Magnetic moments of Cs2CoP2O7 (P-421m)

The starting structure is that of K2CuP2O7 (P21212), with Cu replaced by Co, and K replaced by Cs.

VASP relaxed the atoms and the lattice in PBE+U, with PBE PAW potentials (O, P, Co, Cs_sv), a 520 eV cutoff, Gaussian smearing of 0.05 eV, U = 3.32 eV on Co d and 3×3×4 k-points along the computed cell's own vectors. r2SCAN was run once at that geometry, with no U, from the same starting spins. The spins are collinear and spin–orbit coupling is left out, so no moment has an orbital part. An atom's moment is the part within a sphere round it, so the atoms' moments needn't add up to the cell's. In a test, such moments on V to Ni lay typically 0.2 to 0.4 μB from measured ordered moments. In a test, a search of spin orders like the one below ended with antiparallel spins for three in four known antiferromagnets, and with parallel ones for seven in eight ferromagnets.

Computing times, on virtual CPUs of a shared Intel Xeon server
Method | k-points | Work | Runs | Total CPU time
PBE+U (VASP) | 3×3×4 | 1 cell of 24 atoms, relaxed | 4 | 50 min
r2SCAN (VASP) | 3×3×4 | 1 cell of 24 atoms, fixed geometry | 1 | 43 min
A total includes any relaxation, mostly from another method's geometry, and further runs for band edges, spin states, other properties or references, whose cells and meshes can differ.

The PBE+U formation energy is against the pure elements, each relaxed by the same method but with no U on Co. It includes the fitted corrections of Wang et al. (2021) that the Materials Project uses: −0.687 eV for each O and −1.638 eV for each Co. In a test on known compounds, such values lay typically 0.05 eV per atom from measured enthalpies, and over 0.18 in one case of ten. It doesn't show whether the crystal is stable against other compounds.

Net spin moment of the 24-atom cell: PBE+U gives 0.00 μB, r2SCAN gives 0.00 μB
Formation energy: PBE+U gives −2.489 eV/atom
Volume: PBE+U gives 17.87 Å³ per atom

In PBE+U the state given has antiparallel spins that cancel, and a gap at the computed k-points. Its spins started with sizes of 4 μB on Co. The crystal was first relaxed from a start with parallel spins, and one other pattern of signs was then tried at that geometry. That lay 5 meV per atom of Co below the first state, so it was relaxed in its turn and is the one given. The first had parallel spins, with a net moment of 6.00 μB for this cell. So small a difference leaves the true order open. The relaxation kept the symmetry of the atoms and their starting spins. Any distortions of under 0.02 Å were then averaged out. The crystal started in the space group P21212 and ended in P-421m. That change may belong to this one state at 0 K, and need not be seen in a sample.

The crystal is tetragonal (P-421m). Its 24-atom cell in fractional coordinates:
a, b, c = 8.154, 8.154, 6.451 Å; α, β, γ = 90°, 90°, 90°
O 0 0.5 0.6195
O 0.5 0 0.3805
O 0.7044 0.4232 0.6428
O 0.2044 0.0768 0.3572
O 0.2956 0.5768 0.6428
O 0.7956 0.9232 0.3572
O 0.4232 0.2956 0.3572
O 0.9232 0.2044 0.6428
O 0.5768 0.7044 0.3572
O 0.0768 0.7956 0.6428
O 0.1384 0.6384 0.3025
O 0.6384 0.8616 0.6975
O 0.8616 0.3616 0.3025
O 0.3616 0.1384 0.6975
P 0.1348 0.6348 0.5362
P 0.6348 0.8652 0.4638
P 0.8652 0.3652 0.5362
P 0.3652 0.1348 0.4638
Co 0.5 0.5 0.5
Co 0 0 0.5
Cs 0.8321 0.6679 0.0113
Cs 0.3321 0.8321 0.9887
Cs 0.1679 0.3321 0.0113
Cs 0.6679 0.1679 0.9887

Spin moments in μB, in the same order of atoms:
PBE+U: 0.00 0.00 0.03 −0.03 0.03 −0.03 0.03 −0.03 0.03 −0.03 0.00 0.00 0.00 0.00 0.00 0.00 0.00 0.00 2.74 −2.74 0.00 0.00 0.00 0.00
r2SCAN: 0.00 0.00 0.04 −0.04 0.04 −0.04 0.04 −0.04 0.04 −0.04 0.00 0.00 0.00 0.00 0.00 0.00 0.00 0.00 2.70 −2.70 0.00 0.00 0.00 0.00